Computed properties of WCoNi6 (P4/mmm)

This crystal was modelled from WPdNi6 (P4/mmm) by replacing Pd by Co.

How was it computed?
We optimised the atoms and lattice with plane-wave r2SCAN in our DFT code, keeping the symmetry. We then ran PBEsol+SOC (VASP) on the result. For comparison we relaxed it with the hybrid HSE06 (our DFT code) and PBEsol (our DFT code).

Computing times, on virtual CPUs of a shared AMD EPYC server
Method | k-points | One run
r2SCAN (our DFT code) | 10×10×5 | 2.3 min on 1 CPU
PBEsol (our DFT code) | 10×10×5 | 77 s on 1 CPU
PBEsol+SOC (VASP) | 10×10×5 | not given
r2SCAN (our DFT code, second run) | 10×10×5 | 69 s on 1 CPU
r2SCAN-L (VASP) | 10×10×5 | not given
HSE06 (our DFT code) | 8×8×4 | 2.7 min on 8 CPUs
HSEsol (our DFT code) | 8×8×4 | 2.3 min on 8 CPUs
One run is the wall time to compute the 8-atom cell from scratch, at fixed geometry with those k-points, plus any analysis of its bands, orbitals and charges, which differs between methods.

r2SCAN tends to overstate a metal's moments. HSE06 tends to make a metal's bands too wide and its moments too large, so a GGA is often nearer to measurement. The density of states is a broadened average over interpolated bands, and can be 20% or more from the value at the Fermi level itself. Bulk WCoNi6 was computed with parallel spins. At its relaxed geometry under PBEsol, the lower of two antiparallel starts ends within 15 meV per magnetic atom, so the true order is left open.

Where are the atoms?
The crystal is tetragonal (P4/mmm). Its primitive cell in fractional coordinates:
a, b, c = 3.567, 3.567, 7.026 Å; α, β, γ = 90°, 90°, 90°
Ni 0.5 0.5 0
Ni 0.5 0.5 0.5
Ni 0 0.5 0.251
Ni 0 0.5 0.749
Ni 0.5 0 0.251
Ni 0.5 0 0.749
Co 0 0 0.5
W 0 0 0

What does the calculation predict?
Formation energy (eV/atom): r2SCAN gives 0.008, HSE06 gives 0.035, PBEsol gives −0.008
Spin moment per atom (μB): r2SCAN gives 0.35, HSE06 gives 0.40, PBEsol gives 0.34, PBEsol+SOC gives 0.34
Volume per atom (Å³): r2SCAN gives 11.17, HSE06 gives 11.32, PBEsol gives 11.00
Density of states at E_F (states/eV per atom): r2SCAN gives 0.57, HSE06 gives 0.29, PBEsol gives 1.32, PBEsol+SOC gives 1.33
Highest phonon at Γ (cm⁻¹): PBEsol gives 273

It has no band gap in r2SCAN. It has none in HSE06 or HSEsol either.

What is known of its stability?
At 0 K, PBEsol finds no imaginary vibration at the zone centre.